Relaxed structures: InGaZnO4

In InGaZnO4, one Ga atom in 4 was replaced by Si, Ge or Hg. All runs used one cell of 28 atoms, in which the atoms and the lattice relaxed.

Ge substituting for Ga in InGaZnO4 (R3m), 1 in 4, relaxed in PBEsol (Quantum ESPRESSO):
{"group": "R3m", "cell": {"a": 6.663, "c": 25.747}, "sites": [["Ga", "9b", 0.1679, 0.3357, 0.5464], ["Ge", "3a", 0, 0, 0.213], ["In", "3a", 0, 0, 0.9963], ["In", "9b", 0.1675, 0.3351, 0.3312], ["O", "3a", 0, 0, 0.138], ["O", "3a", 0, 0, 0.2871], ["O", "3a", 0, 0, 0.7055], ["O", "3a", 0, 0, 0.8787], ["O", "9b", 0.0001, 0.5001, 0.7042], ["O", "9b", 0.0025, 0.5012, 0.137], ["O", "9b", 0.0032, 0.5016, 0.2884], ["O", "9b", 0.0123, 0.5061, 0.8788], ["Zn", "3a", 0, 0, 0.7819], ["Zn", "9b", 0.1679, 0.3357, 0.1138]]}

Hg substituting for Ga in InGaZnO4 (R3m), 1 in 4, relaxed in PBEsol (Quantum ESPRESSO) (doubtful):
{"group": "R3m", "cell": {"a": 6.746, "c": 25.69}, "sites": [["Ga", "9b", 0.0024, 0.5012, 0.7866], ["Hg", "3a", 0, 0, 0.7873], ["In", "3a", 0, 0, 0.0017], ["In", "9b", 0.0038, 0.5019, 0.0014], ["O", "3a", 0, 0, 0.1207], ["O", "3a", 0, 0, 0.2958], ["O", "3a", 0, 0, 0.7059], ["O", "3a", 0, 0, 0.8704], ["O", "9b", 0.0015, 0.5008, 0.2951], ["O", "9b", 0.0031, 0.5016, 0.7096], ["O", "9b", 0.0066, 0.5033, 0.8652], ["O", "9b", 0.0361, 0.518, 0.1238], ["Zn", "3a", 0, 0, 0.2187], ["Zn", "9b", 0.0095, 0.5048, 0.2181]]}
